Tetragonal Ba2Ca2SbBiS from first principles

The starting structure is a calculated one from the Open Quantum Materials Database.

Structure relaxed by HSE06 in the program VASP. Also run on that structure: TASK (VASP). Relaxed separately: r2SCAN (VASP) and the machine-learned potential MACE-MPA-0.

Computing times, on virtual CPUs of a shared Intel Xeon server
Method | k-points | One run
HSE06 (VASP) | 3×3×3 | 6.4 min on 8 CPUs
r2SCAN (VASP) | 5×5×5 | 5.4 min on 1 CPU
TASK (VASP) | 5×5×5 | 7.1 min on 1 CPU
rSCAN (VASP) | 5×5×5 | 3.7 min on 2 CPUs
B1WC (VASP) | 3×3×3 | 1.9 min on 12 CPUs
MACE-MPA-0 | n/a | under 1 s on 1 CPU
One run is the wall time to compute the 7-atom cell from scratch, at fixed geometry with those k-points, plus any analysis of its bands, orbitals and charges, which differs between methods. Semilocal runs correct the energies, forces and stresses of HSE06 (VASP) for a coarse k-mesh, and a single run's time leaves them out.

Spin-orbit coupling is left out of the properties listed below, though the crystal holds Bi and Sb. The formation energy's elemental references include the S8 molecule. TASK is a meta-GGA for band gaps, whose exchange depends strongly on the kinetic energy density, with LDA correlation. The HSE06 k-mesh is coarse, which can put its gap about 0.05 eV off.

The crystal is tetragonal, I4mm (No. 107), with a = 5.268 Å, c = 18.124 Å. Its sites are S 2a (0, 0, 0.8268); Ca 4b (0, 1/2, 0.3286); Sb 2a (0, 0, 0.4532); Ba 2a (0, 0, 0.9996), 2a (0, 0, 0.6532); Bi 2a (0, 0, 0.1993).

At 0 K, PBEsol in the program VASP finds no imaginary vibration at the zone centre, though MACE-MPA-0 finds a vibration that is very soft or unstable.

Property | Method and value
Band gap (eV) | HSE06 gives 1.08, r2SCAN gives 0.86, TASK gives 1.66
Formation energy (eV/atom) | HSE06 gives −1.503, r2SCAN gives −1.592, MACE-MPA-0 gives −1.343
Volume per atom (Å³) | HSE06 gives 35.93, r2SCAN gives 36.08, MACE-MPA-0 gives 36.60
Bulk modulus (GPa) | MACE-MPA-0 gives 29
Harmonic-mean electron mass (m_e) | r2SCAN gives 0.238, TASK gives 0.307
Shear modulus (GPa) | MACE-MPA-0 gives 20
Debye temperature from elasticity (K) | MACE-MPA-0 gives 204

In HSE06 the gap is direct. LDA in the program GPAW disagrees on the band gap, giving 0.34 eV. PBEsol in the program VASP disagrees on the band gap, giving 0.44 eV.